Relaxed structures: In2Ga4PSb5

In In2Ga4PSb5, one Sb atom in 20 (site 1 of 5) was replaced by As or Sn. All runs used one cell of 48 atoms, in which the atoms and the lattice relaxed.

In2Ga4PSb5 (P3m1), relaxed in r2SCAN+D3(BJ):
{"group": "P3m1", "cell": {"a": 4.322, "c": 21.497}, "sites": [["Ga", "1b", "1/3", "2/3", 0.5072], ["Ga", "1b", "1/3", "2/3", 0.8303], ["Ga", "1c", "2/3", "1/3", 0.3423], ["Ga", "1c", "2/3", "1/3", 0.9948], ["In", "1b", "1/3", "2/3", 0.1668], ["In", "1c", "2/3", "1/3", 0.6546], ["P", "1c", "2/3", "1/3", 0.5361], ["Sb", "1b", "1/3", "2/3", 0.036], ["Sb", "1b", "1/3", "2/3", 0.3831], ["Sb", "1b", "1/3", "2/3", 0.7079], ["Sb", "1c", "2/3", "1/3", 0.2195], ["Sb", "1c", "2/3", "1/3", 0.8715]]}

In2Ga4PSb5 (P3m1), relaxed in HISS:
{"group": "P3m1", "cell": {"a": 4.319, "c": 21.439}, "sites": [["Ga", "1b", "1/3", "2/3", 0.3421], ["Ga", "1b", "1/3", "2/3", 0.9951], ["Ga", "1c", "2/3", "1/3", 0.507], ["Ga", "1c", "2/3", "1/3", 0.8303], ["In", "1b", "1/3", "2/3", 0.6551], ["In", "1c", "2/3", "1/3", 0.1671], ["P", "1b", "1/3", "2/3", 0.5365], ["Sb", "1b", "1/3", "2/3", 0.219], ["Sb", "1b", "1/3", "2/3", 0.8714], ["Sb", "1c", "2/3", "1/3", 0.0363], ["Sb", "1c", "2/3", "1/3", 0.3827], ["Sb", "1c", "2/3", "1/3", 0.7076]]}

As substituting for Sb (site 1 of 5) in In2Ga4PSb5 (P3m1), 1 in 20, relaxed in r2SCAN:
{"group": "P3m1", "cell": {"a": 8.669, "c": 21.523}, "sites": [["As", "1a", 0, 0, 0.7062], ["Ga", "1a", 0, 0, 0.5077], ["Ga", "1a", 0, 0, 0.822], ["Ga", "1b", "1/3", "2/3", 0.343], ["Ga", "1b", "1/3", "2/3", 0.9946], ["Ga", "3d", 0.0002, 0.5001, 0.509], ["Ga", "3d", 0.0004, 0.5002, 0.83], ["Ga", "3d", 0.3311, 0.1655, 0.993], ["Ga", "3d", 0.3338, 0.1669, 0.3428], ["In", "1a", 0, 0, 0.1673], ["In", "1b", "1/3", "2/3", 0.6556], ["In", "3d", 0.3212, 0.1606, 0.6578], ["In", "3d", 0.5, 0.0001, 0.166], ["P", "1b", "1/3", "2/3", 0.537], ["P", "3d", 0.3308, 0.1654, 0.5384], ["Sb", "1a", 0, 0, 0.0362], ["Sb", "1a", 0, 0, 0.3834], ["Sb", "1b", "1/3", "2/3", 0.2194], ["Sb", "1b", "1/3", "2/3", 0.8714], ["Sb", "3d", 0.33, 0.165, 0.8691], ["Sb", "3d", 0.3342, 0.1671, 0.2195], ["Sb", "3d", 0.5001, 0.0003, 0.3843], ["Sb", "3d", 0.5003, 0.0006, 0.7077], ["Sb", "3d", 0.5005, 0.0011, 0.0347]]}

As substituting for Sb (site 1 of 5) in In2Ga4PSb5 (P3m1), 1 in 20, relaxed in PBEsol:
{"group": "P3m1", "cell": {"a": 8.634, "c": 21.42}, "sites": [["As", "1a", 0, 0, 0.7058], ["Ga", "1a", 0, 0, 0.5079], ["Ga", "1a", 0, 0, 0.8217], ["Ga", "1b", "1/3", "2/3", 0.3436], ["Ga", "1b", "1/3", "2/3", 0.9949], ["Ga", "3d", 0.0003, 0.5001, 0.8301], ["Ga", "3d", 0.3308, 0.1654, 0.9932], ["Ga", "3d", 0.334, 0.167, 0.3433], ["Ga", "3d", 0.5001, 0.0001, 0.5093], ["In", "1a", 0, 0, 0.1674], ["In", "1b", "1/3", "2/3", 0.6552], ["In", "3d", 0.0002, 0.5001, 0.1657], ["In", "3d", 0.3212, 0.1606, 0.6573], ["P", "1b", "1/3", "2/3", 0.5366], ["P", "3d", 0.3311, 0.1655, 0.5379], ["Sb", "1a", 0, 0, 0.0364], ["Sb", "1a", 0, 0, 0.3833], ["Sb", "1b", "1/3", "2/3", 0.2197], ["Sb", "1b", "1/3", "2/3", 0.8715], ["Sb", "3d", 0.3295, 0.1647, 0.8691], ["Sb", "3d", 0.3346, 0.1673, 0.2198], ["Sb", "3d", 0.5002, 0.0003, 0.3844], ["Sb", "3d", 0.5004, 0.0008, 0.7076], ["Sb", "3d", 0.5006, 0.0012, 0.0346]]}

As substituting for Sb (site 1 of 5) in In2Ga4PSb5 (P3m1), 1 in 20, relaxed in r2SCAN+D3(BJ):
{"group": "P3m1", "cell": {"a": 8.619, "c": 21.416}, "sites": [["As", "1a", 0, 0, 0.7062], ["Ga", "1a", 0, 0, 0.5078], ["Ga", "1a", 0, 0, 0.8219], ["Ga", "1b", "1/3", "2/3", 0.3432], ["Ga", "1b", "1/3", "2/3", 0.9946], ["Ga", "3d", 0.0001, 0.5, 0.5091], ["Ga", "3d", 0.0004, 0.5002, 0.8301], ["Ga", "3d", 0.331, 0.1655, 0.993], ["Ga", "3d", 0.3339, 0.1669, 0.343], ["In", "1a", 0, 0, 0.1672], ["In", "1b", "1/3", "2/3", 0.6553], ["In", "3d", 0.3212, 0.1606, 0.6575], ["In", "3d", 0.5, 0, 0.1658], ["P", "1b", "1/3", "2/3", 0.5367], ["P", "3d", 0.3309, 0.1655, 0.5382], ["Sb", "1a", 0, 0, 0.0362], ["Sb", "1a", 0, 0, 0.3835], ["Sb", "1b", "1/3", "2/3", 0.2196], ["Sb", "1b", "1/3", "2/3", 0.8714], ["Sb", "3d", 0.3298, 0.1649, 0.8691], ["Sb", "3d", 0.3344, 0.1672, 0.2198], ["Sb", "3d", 0.5001, 0.0003, 0.3844], ["Sb", "3d", 0.5003, 0.0006, 0.7078], ["Sb", "3d", 0.5006, 0.0011, 0.0347]]}

As substituting for Sb (site 1 of 5) in In2Ga4PSb5 (P3m1), 1 in 20, relaxed in HISS:
{"group": "P3m1", "cell": {"a": 8.613, "c": 21.355}, "sites": [["As", "1a", 0, 0, 0.706], ["Ga", "1a", 0, 0, 0.5074], ["Ga", "1a", 0, 0, 0.8223], ["Ga", "1b", "1/3", "2/3", 0.343], ["Ga", "1b", "1/3", "2/3", 0.9948], ["Ga", "3d", 0.0001, 0.5, 0.5087], ["Ga", "3d", 0.0003, 0.5002, 0.83], ["Ga", "3d", 0.3312, 0.1656, 0.9934], ["Ga", "3d", 0.3338, 0.1669, 0.3426], ["In", "1a", 0, 0, 0.1675], ["In", "1b", "1/3", "2/3", 0.6558], ["In", "3d", 0.0001, 0.5001, 0.1663], ["In", "3d", 0.3214, 0.1607, 0.658], ["P", "1b", "1/3", "2/3", 0.5372], ["P", "3d", 0.3309, 0.1655, 0.5385], ["Sb", "1a", 0, 0, 0.0364], ["Sb", "1a", 0, 0, 0.3831], ["Sb", "1b", "1/3", "2/3", 0.2192], ["Sb", "1b", "1/3", "2/3", 0.8713], ["Sb", "3d", 0.3301, 0.1651, 0.8692], ["Sb", "3d", 0.3343, 0.1672, 0.2192], ["Sb", "3d", 0.5002, 0.0004, 0.3839], ["Sb", "3d", 0.5003, 0.0005, 0.7075], ["Sb", "3d", 0.5004, 0.0009, 0.0351]]}

Sn substituting for Sb (site 1 of 5) in In2Ga4PSb5 (P3m1), 1 in 20, spin-polarized, relaxed in r2SCAN:
{"group": "P3m1", "cell": {"a": 8.668, "c": 21.689}, "sites": [["Ga", "1a", 0, 0, 0.5062], ["Ga", "1a", 0, 0, 0.8308], ["Ga", "1b", "1/3", "2/3", 0.3418], ["Ga", "1b", "1/3", "2/3", 0.9946], ["Ga", "3d", 0.0003, 0.5002, 0.5065], ["Ga", "3d", 0.3334, 0.1667, 0.342], ["Ga", "3d", 0.3345, 0.1673, 0.9953], ["Ga", "3d", 0.5005, 0.001, 0.8305], ["In", "1a", 0, 0, 0.1663], ["In", "1b", "1/3", "2/3", 0.6557], ["In", "3d", 0, 0.5, 0.1669], ["In", "3d", 0.3265, 0.1633, 0.653], ["P", "1b", "1/3", "2/3", 0.537], ["P", "3d", 0.3346, 0.1673, 0.5353], ["Sb", "1a", 0, 0, 0.036], ["Sb", "1a", 0, 0, 0.3827], ["Sb", "1b", "1/3", "2/3", 0.2196], ["Sb", "1b", "1/3", "2/3", 0.8714], ["Sb", "3d", 0.0004, 0.5002, 0.3829], ["Sb", "3d", 0.0005, 0.5003, 0.0367], ["Sb", "3d", 0.333, 0.1665, 0.2195], ["Sb", "3d", 0.3331, 0.1665, 0.8726], ["Sb", "3d", 0.5017, 0.0034, 0.708], ["Sn", "1a", 0, 0, 0.7111]]}

Sn substituting for Sb (site 1 of 5) in In2Ga4PSb5 (P3m1), 1 in 20, spin-polarized, relaxed in PBEsol:
{"group": "P3m1", "cell": {"a": 8.627, "c": 21.587}, "sites": [["Ga", "1a", 0, 0, 0.5066], ["Ga", "1a", 0, 0, 0.8311], ["Ga", "1b", "1/3", "2/3", 0.3419], ["Ga", "1b", "1/3", "2/3", 0.9945], ["Ga", "3d", 0.0007, 0.5004, 0.5069], ["Ga", "3d", 0.3335, 0.1667, 0.3422], ["Ga", "3d", 0.3348, 0.1674, 0.9954], ["Ga", "3d", 0.5005, 0.0011, 0.8303], ["In", "1a", 0, 0, 0.1662], ["In", "1b", "1/3", "2/3", 0.6557], ["In", "3d", 0.3254, 0.1627, 0.6525], ["In", "3d", 0.5, 0, 0.1669], ["P", "1b", "1/3", "2/3", 0.537], ["P", "3d", 0.3344, 0.1672, 0.5348], ["Sb", "1a", 0, 0, 0.036], ["Sb", "1a", 0, 0, 0.3829], ["Sb", "1b", "1/3", "2/3", 0.2196], ["Sb", "1b", "1/3", "2/3", 0.8712], ["Sb", "3d", 0.0005, 0.5002, 0.3831], ["Sb", "3d", 0.0008, 0.5004, 0.0368], ["Sb", "3d", 0.3329, 0.1665, 0.2197], ["Sb", "3d", 0.3333, 0.1667, 0.8726], ["Sb", "3d", 0.5022, 0.0044, 0.7077], ["Sn", "1a", 0, 0, 0.7113]]}

Sn substituting for Sb (site 1 of 5) in In2Ga4PSb5 (P3m1), 1 in 20, spin-polarized, relaxed in r2SCAN+D3(BJ):
{"group": "P3m1", "cell": {"a": 8.617, "c": 21.584}, "sites": [["Ga", "1a", 0, 0, 0.5063], ["Ga", "1a", 0, 0, 0.831], ["Ga", "1b", "1/3", "2/3", 0.3419], ["Ga", "1b", "1/3", "2/3", 0.9945], ["Ga", "3d", 0.0005, 0.5002, 0.5066], ["Ga", "3d", 0.3334, 0.1667, 0.3421], ["Ga", "3d", 0.3346, 0.1673, 0.9953], ["Ga", "3d", 0.5005, 0.001, 0.8304], ["In", "1a", 0, 0, 0.1661], ["In", "1b", "1/3", "2/3", 0.6555], ["In", "3d", 0, 0.5, 0.1667], ["In", "3d", 0.3261, 0.163, 0.6527], ["P", "1b", "1/3", "2/3", 0.5369], ["P", "3d", 0.3345, 0.1673, 0.535], ["Sb", "1a", 0, 0, 0.036], ["Sb", "1a", 0, 0, 0.3828], ["Sb", "1b", "1/3", "2/3", 0.2198], ["Sb", "1b", "1/3", "2/3", 0.8713], ["Sb", "3d", 0.0004, 0.5002, 0.383], ["Sb", "3d", 0.0006, 0.5003, 0.0367], ["Sb", "3d", 0.333, 0.1665, 0.2197], ["Sb", "3d", 0.3332, 0.1666, 0.8727], ["Sb", "3d", 0.5019, 0.0037, 0.7081], ["Sn", "1a", 0, 0, 0.7114]]}

Sn substituting for Sb (site 1 of 5) in In2Ga4PSb5 (P3m1), 1 in 20, spin-polarized, relaxed in HISS:
{"group": "P3m1", "cell": {"a": 8.612, "c": 21.505}, "sites": [["Ga", "1a", 0, 0, 0.5053], ["Ga", "1a", 0, 0, 0.831], ["Ga", "1b", "1/3", "2/3", 0.3413], ["Ga", "1b", "1/3", "2/3", 0.9951], ["Ga", "3d", 0.0001, 0.5001, 0.5055], ["Ga", "3d", 0.3334, 0.1667, 0.3414], ["Ga", "3d", 0.3344, 0.1672, 0.9959], ["Ga", "3d", 0.5006, 0.0012, 0.8308], ["In", "1a", 0, 0, 0.1669], ["In", "1b", "1/3", "2/3", 0.6563], ["In", "3d", 0.0002, 0.5001, 0.1673], ["In", "3d", 0.3263, 0.1631, 0.6537], ["P", "1b", "1/3", "2/3", 0.5372], ["P", "3d", 0.3345, 0.1672, 0.5355], ["Sb", "1a", 0, 0, 0.0366], ["Sb", "1a", 0, 0, 0.3819], ["Sb", "1b", "1/3", "2/3", 0.2191], ["Sb", "1b", "1/3", "2/3", 0.8715], ["Sb", "3d", 0.0004, 0.5002, 0.3821], ["Sb", "3d", 0.0005, 0.5003, 0.0371], ["Sb", "3d", 0.333, 0.1665, 0.8729], ["Sb", "3d", 0.3332, 0.1666, 0.219], ["Sb", "3d", 0.5018, 0.0036, 0.708], ["Sn", "1a", 0, 0, 0.711]]}
